Relaxed structures: Zn6S3SeTe2

In Zn6S3SeTe2, every Zn atom was replaced by Mg or Cd. Each began in the structure of Zn6S3SeTe2, and the atoms and the lattice relaxed within its symmetry.

Zn6S3SeTe2 (Pmm2), relaxed in LDA (CP2K):
{"group": "Pmm2", "cell": {"a": 3.97, "b": 3.971, "c": 16.67}, "sites": [["S", "1b", 0, 0.5, 0.4088], ["S", "1b", 0, 0.5, 0.7516], ["S", "1c", 0.5, 0, 0.2608], ["Se", "1c", 0.5, 0, 0.9093], ["Te", "1b", 0, 0.5, 0.0894], ["Te", "1c", 0.5, 0, 0.5801], ["Zn", "1a", 0, 0, 0.3348], ["Zn", "1a", 0, 0, 0.677], ["Zn", "1a", 0, 0, 0.9926], ["Zn", "1d", 0.5, 0.5, 0.1864], ["Zn", "1d", 0.5, 0.5, 0.4832], ["Zn", "1d", 0.5, 0.5, 0.8259]]}

Mg6S3SeTe2 (Pmm2), relaxed in LDA (CP2K):
{"group": "Pmm2", "cell": {"a": 4.234, "b": 4.238, "c": 17.517}, "sites": [["Mg", "1a", 0, 0, 0.0083], ["Mg", "1a", 0, 0, 0.3228], ["Mg", "1a", 0, 0, 0.6648], ["Mg", "1d", 0.5, 0.5, 0.1743], ["Mg", "1d", 0.5, 0.5, 0.5185], ["Mg", "1d", 0.5, 0.5, 0.8118], ["S", "1b", 0, 0.5, 0.7373], ["S", "1c", 0.5, 0, 0.2479], ["S", "1c", 0.5, 0, 0.5923], ["Se", "1b", 0, 0.5, 0.0916], ["Te", "1b", 0, 0.5, 0.4205], ["Te", "1c", 0.5, 0, 0.9098]]}

Cd6S3SeTe2 (Pmm2), relaxed in LDA (CP2K):
{"group": "Pmm2", "cell": {"a": 4.3, "b": 4.3, "c": 18.008}, "sites": [["Cd", "1a", 0, 0, 0.3347], ["Cd", "1a", 0, 0, 0.6761], ["Cd", "1a", 0, 0, 0.993], ["Cd", "1d", 0.5, 0.5, 0.1845], ["Cd", "1d", 0.5, 0.5, 0.4848], ["Cd", "1d", 0.5, 0.5, 0.8269], ["S", "1b", 0, 0.5, 0.4094], ["S", "1b", 0, 0.5, 0.7517], ["S", "1c", 0.5, 0, 0.2599], ["Se", "1c", 0.5, 0, 0.9098], ["Te", "1b", 0, 0.5, 0.0887], ["Te", "1c", 0.5, 0, 0.5805]]}
